Relaxed structures: LiNbO3

Biaxial strain was applied to LiNbO3 in the (11-20) plane. Positive strain is tensile. The atoms and the rest of the lattice relaxed, so that the only stress is the imposed one.

LiNbO3 (R3c), -3% biaxial strain in the (11-20) plane, relaxed in PBEsol (VASP):
{"group": "Cc", "cell": {"a": 8.624, "b": 5.236, "c": 5.311, "beta": 122.77}, "sites": [["Li", "4a", 0.0346, 0.2546, 0.8527], ["Nb", "4a", 0.2477, 0.2553, 0.508], ["O", "4a", 0.1673, 0.0565, 0.7075], ["O", "4a", 0.2978, 0.4265, 0.2003], ["O", "4a", 0.4908, 0.1207, 0.696]]}

LiNbO3 (R3c), -1.5% biaxial strain in the (11-20) plane, relaxed in PBEsol (VASP):
{"group": "Cc", "cell": {"a": 8.757, "b": 5.184, "c": 5.394, "beta": 122.77}, "sites": [["Li", "4a", 0.0347, 0.2522, 0.8535], ["Nb", "4a", 0.2499, 0.2527, 0.5072], ["O", "4a", 0.1679, 0.0557, 0.7044], ["O", "4a", 0.2956, 0.4278, 0.2005], ["O", "4a", 0.4901, 0.1231, 0.6989]]}

LiNbO3 (R3c), +1.5% biaxial strain in the (11-20) plane, relaxed in PBEsol (VASP):
{"group": "Cc", "cell": {"a": 9.024, "b": 5.084, "c": 5.558, "beta": 122.77}, "sites": [["Li", "4a", 0.0352, 0.2481, 0.8568], ["Nb", "4a", 0.2548, 0.2475, 0.5074], ["O", "4a", 0.169, 0.0529, 0.6973], ["O", "4a", 0.2916, 0.4311, 0.2014], ["O", "4a", 0.4876, 0.1261, 0.7018]]}

LiNbO3 (R3c), +3% biaxial strain in the (11-20) plane, relaxed in PBEsol (VASP):
{"group": "Cc", "cell": {"a": 9.157, "b": 5.04, "c": 5.64, "beta": 122.77}, "sites": [["Li", "4a", 0.0354, 0.247, 0.8597], ["Nb", "4a", 0.2569, 0.2454, 0.5078], ["O", "4a", 0.1698, 0.0508, 0.6937], ["O", "4a", 0.2901, 0.4331, 0.202], ["O", "4a", 0.4861, 0.1271, 0.7015]]}

LiNbO3 (R3c), +3% biaxial strain in the (11-20) plane, other dimensions held, relaxed in PBEsol (VASP):
{"group": "Cc", "cell": {"a": 9.157, "b": 5.133, "c": 5.64, "beta": 122.77}, "sites": [["Li", "4a", 0.0362, 0.2491, 0.8607], ["Nb", "4a", 0.2555, 0.2471, 0.5084], ["O", "4a", 0.1726, 0.049, 0.6947], ["O", "4a", 0.2878, 0.4364, 0.2005], ["O", "4a", 0.486, 0.1326, 0.7003]]}
